Relaxed structures from a DFT study of interstitial F in MgAl2O4 (Fd-3m)

They can include metastable forms and reference structures, such as a clean host or a free molecule. Learned potentials proposed many of the starting structures, and made any amorphous part.

A periodic cell (Al24FMg12O48, charge -1), relaxed in DD-RSH-CAM:
85
Lattice="-8.0847 -4.0424 4.0424 -4.0424 4.0424 8.0847 -4.0424 8.0847 -4.0424" pbc="T T T"
Al -2.026 4.038 -2.008
Al -4.031 6.065 -2.026
Al -6.061 8.086 -2.015
O -5.925 6.183 -1.913
O -9.991 3.784 -0.106
O -4.142 6.184 -0.109
O -5.926 7.984 -0.112
Al -2.055 2.029 -0.002
Al -8.088 4.052 0.002
F -10.102 6.066 0.006
Al -6.025 6.058 0.01
O -3.938 1.903 0.119
O -6.147 4.135 0.127
O -7.823 5.957 0.108
Mg -7.055 1.003 1.022
Mg -11.115 5.051 1.016
Mg -7.079 9.09 0.998
O -3.929 0.118 1.912
O -10.214 1.89 1.914
O -2.155 1.905 1.92
O -7.976 4.165 1.905
O -6.15 5.939 1.933
Al -4.049 2.023 2.036
Al -6.055 4.05 2.017
Al -8.094 6.067 2.013
O -8.189 -0.119 2.145
O -5.952 2.155 2.137
O -12.235 3.929 2.14
O -4.151 3.927 2.135
O -8.204 7.968 2.13
O -9.998 6.177 2.283
Mg -5.05 -1.005 3.033
Mg -9.11 3.042 3.028
Mg -5.053 7.075 3.041
O -8.34 -1.912 3.941
O -10.018 -0.09 3.924
O -4.152 2.153 3.936
O -5.949 3.936 3.932
Al -8.077 -0.006 4.048
Al -4.033 4.044 4.039
Al -12.118 4.053 4.048
O -8.174 6.196 3.954
O -9.982 8.003 3.961
Al -6.075 2.06 4.06
Al -10.095 6.082 4.079
Al -8.09 8.086 4.055
O -6.176 0.262 4.155
O -8.001 1.939 4.172
O -10.217 4.152 4.18
O -12.013 5.953 4.178
O -6.175 8.194 4.161
O -7.971 9.978 4.159
Mg -11.118 1.015 5.06
Mg -7.072 5.055 5.053
Mg -11.122 9.115 5.065
O -7.965 0.111 5.949
O -6.186 1.942 5.981
O -12.008 4.147 5.955
O -3.921 4.162 5.963
O -10.216 5.953 5.957
O -7.972 8.204 5.959
Al -6.064 -0.001 6.061
Al -8.076 2.033 6.064
Al -10.104 4.044 6.067
Al -12.131 6.056 6.071
Al -14.145 8.089 6.074
O -9.993 2.135 6.179
O -8.201 3.94 6.181
O -14.021 6.146 6.154
O -5.973 6.191 6.158
O -12.243 7.977 6.187
Mg -9.087 -1.027 7.07
Mg -5.045 3.041 7.096
Mg -9.089 7.071 7.076
O -8.195 2.135 7.957
O -9.989 3.935 7.957
O -12.209 6.149 7.963
Al -10.113 2.007 8.057
Al -8.089 4.034 8.089
Al -14.133 6.028 8.076
O -10.226 0.084 8.175
O -12.034 1.892 8.182
O -6.198 4.147 8.206
O -10.211 1.911 9.855
Al -12.115 2.021 10.122

A periodic cell (Al24FMg12O48, atomic moments summing to 0.9 μB), relaxed in r2SCAN:
85
Lattice="-8.0847 -4.0424 4.0424 -4.0424 4.0424 8.0847 -4.0424 8.0847 -4.0424" pbc="T T T"
Al -4.03 6.062 -2.033
O -5.927 6.146 -1.924
O -9.968 3.953 -0.092
O -4.128 6.154 -0.114
O -5.913 7.956 -0.117
O -3.932 1.901 0.03
Al -1.999 2.007 -0.044
Al -8.065 4.057 0.009
Al -6.035 6.066 0.002
O -6.136 4.14 0.143
O -7.946 5.968 0.113
Mg -7.046 1.03 1.023
Mg -11.124 5.065 0.993
Mg -7.011 9.072 1.086
O -3.89 -0.055 1.67
O -10.212 1.92 1.904
Al -4.043 1.916 1.869
O -2.152 1.863 1.872
O -7.962 4.154 1.917
O -6.143 5.948 1.92
Al -10.108 0.019 2.014
Al -2.004 -0.048 1.952
Al -8.081 6.072 2.023
O -8.195 -0.061 2.14
O -12.229 3.924 2.109
Al -6.062 4.032 2.052
O -10.002 6.172 2.128
O -8.205 7.97 2.138
O -5.899 2.103 2.214
O -4.109 3.816 2.232
Mg -9.11 3.049 3.028
Mg -5.05 7.103 3.031
Mg -4.992 -0.902 3.054
F -4.007 1.077 3.506
O -8.194 -1.87 3.941
O -10.02 -0.113 3.925
O -5.992 3.987 3.931
O -8.205 6.181 3.93
O -10.012 7.972 3.939
Al -12.129 4.042 4.027
Al -10.12 6.071 4.032
Al -8.093 8.095 4.032
Al -8.109 0.017 4.059
O -10.233 4.163 4.14
Al -4.048 4.169 4.094
O -12.034 5.964 4.143
O -6.17 8.212 4.142
O -7.961 10.002 4.134
O -6.219 0.134 4.198
O -8.014 1.924 4.16
Al -6.122 2.067 4.16
O -4.281 2.505 4.817
Mg -11.133 9.127 5.027
Mg -11.147 0.965 5.076
Mg -7.097 5.088 5.066
O -12.032 4.171 5.942
O -10.223 5.962 5.937
O -7.968 8.198 5.934
O -8.049 0.076 5.954
O -6.315 1.888 6.044
Al -10.137 4.047 6.047
Al -6.111 -0.008 6.087
Al -8.167 1.978 6.06
O -8.23 3.917 6.119
O -3.894 4.295 6.068
Al -12.117 6.085 6.062
O -5.939 6.207 6.148
Al -14.118 8.137 6.093
O -10.054 2.132 6.17
O -13.998 6.208 6.192
O -12.213 8.004 6.185
Mg -5.015 2.99 6.985
Mg -9.109 7.093 7.033
Mg -9.157 -1.029 7.081
O -8.237 2.099 7.922
O -10.002 3.954 7.941
Al -8.053 3.996 7.964
O -12.208 6.19 7.987
Al -10.102 2.059 8.102
O -6.123 4.151 8.093
Al -14.129 6.081 8.087
O -10.23 0.137 8.231
O -12.014 1.967 8.213
O -10.185 1.984 10.014
Al -12.097 2.108 10.136
